Crystal record: ReRu3Co2 (Amm2)

This crystal was derived from MnFe3Co2 (Pm; itself made from Fe by substitution) by replacing Fe by Ru, then replacing Mn by Re.

Method
The geometry is from r2SCAN (VASP, 500 eV cutoff) under symmetry constraints. Values from PBEsol (VASP) and the machine-learned potential SevenNet-l3i5 follow a separate relaxation.

Computing times, on virtual CPUs of a shared Intel Xeon server
Method | k-points | One run
r2SCAN (VASP) | 14×9×14 | not given
r2SCAN (GPAW) | 14×9×14 | 25 min on 8 CPUs
PBEsol (VASP) | 14×9×14 | not given
mTASK (VASP) | 14×9×14 | not given
SevenNet-l3i5 | n/a | under 1 s on 1 CPU
One run is the wall time to compute the 6-atom cell from scratch, at fixed geometry with those k-points, plus any analysis of its bands, orbitals and charges, which differs between methods.

The properties listed below are for a state with no moment on Co. The density of states is a broadened average over interpolated bands, and can be 20% or more from the value at the Fermi level itself.

Structure
Orthorhombic, Amm2 (No. 38), with a = 4.164 Å, b = 2.657 Å, c = 13.678 Å
Re 2a (0, 0, 0.8874)
Ru 2b (1/2, 0, 0.7770), 2b (1/2, 0, 0.1128), 2a (0, 0, 0.5550)
Co 2a (0, 0, 0.2241), 2b (1/2, 0, 0.4437)

Properties
Method | Formation energy (eV/atom) | Volume per atom (Å³) | Bulk modulus (GPa) | Density of states at E_F (states/eV per atom)
r2SCAN | 0.097 | 12.61 | n/a | 0.96
PBEsol | −0.008 | 12.44 | n/a | 0.99
SevenNet-l3i5 | 0.022 | 13.25 | 283 | n/a

It has no band gap in r2SCAN, and the states at the Fermi level are mainly Co d and Ru d.

Stability
At 0 K, SevenNet-l3i5 finds no imaginary vibration in a supercell of 48 atoms. In r2SCAN it is unstable against its elements.